Crystal record: GdOs2Pd2B4 (P42)

The starting structure is that of LaOs2Ir2B4 (P42), with La replaced by Gd, and Ir replaced by Pd.

VASP relaxed the atoms and the lattice in PBE+U, with PBE PAW potentials (B, Pd, Gd, Os), a 520 eV cutoff, Gaussian smearing of 0.1 eV, U = 6 eV on Gd f and 4×4×7 k-points along the computed cell's own vectors. The spins are collinear and spin–orbit coupling is left out, so no moment has an orbital part. An atom's moment is the part within a sphere round it, so the atoms' moments needn't add up to the cell's. In a test, a search of spin orders like the one below ended with antiparallel spins for three in four known antiferromagnets, and with parallel ones for seven in eight ferromagnets.

Computing times, on virtual CPUs of a shared server
Method | k-points | Work | Runs | Total CPU time
PBE+U (VASP) | 4×4×7 | 1 cell of 18 atoms, relaxed | 5 | 1.8 h
A total includes any relaxation, mostly from another method's geometry, and further runs for band edges, spin states, other properties or references, whose cells and meshes can differ.

The PBE+U formation energy is against the pure elements, each relaxed by the same method, and has no fitted corrections. In a test on known compounds, such values lay typically 0.05 eV per atom from measured enthalpies, and over 0.18 in one case of ten. It doesn't show whether the crystal is stable against other compounds.

Property | Method and value
Net spin moment of the 18-atom cell | PBE+U gives 14.22 μB
Formation energy | PBE+U gives −0.345 eV/atom
Volume | PBE+U gives 13.07 Å³ per atom

In PBE+U the state given has parallel spins, and no gap or one of under 0.1 eV. Its spins started with sizes of 7 μB on Gd. The crystal was first relaxed from a start with parallel spins, and one other pattern of signs was then tried at that geometry. The first state is the one given. The other had antiparallel spins that cancel, and lay within 1 meV per atom of Gd of it, above or below. So small a difference leaves the true order open. The relaxation kept the symmetry of the atoms and their starting spins. Any distortions of under 0.02 Å were then averaged out.

The crystal is tetragonal (P42). Its 18-atom cell in extended XYZ format, in Å:
18
Lattice="7.6076 0 0 0 7.6076 0 0 0 4.0659" pbc="T T T"
B 1.26 6.078 1.491
B 6.348 1.529 1.491
B 6.078 6.348 3.524
B 1.529 1.26 3.524
B 2.556 5.546 2.626
B 5.052 2.061 2.626
B 5.546 5.052 0.593
B 2.061 2.556 0.593
Pd 5.043 2.977 0.561
Pd 2.564 4.63 0.561
Pd 2.977 2.564 2.594
Pd 4.63 5.043 2.594
Gd 3.804 0 0.902
Gd 0 3.804 2.935
Os 6.48 0.825 3.511
Os 1.127 6.783 3.511
Os 0.825 1.127 1.478
Os 6.783 6.48 1.478

Spin moments in μB, in the same order of atoms:
PBE+U: 0.00 0.00 0.00 0.00 −0.01 −0.01 −0.01 −0.01 −0.01 −0.01 −0.01 −0.01 6.89 6.89 −0.01 −0.01 −0.01 −0.01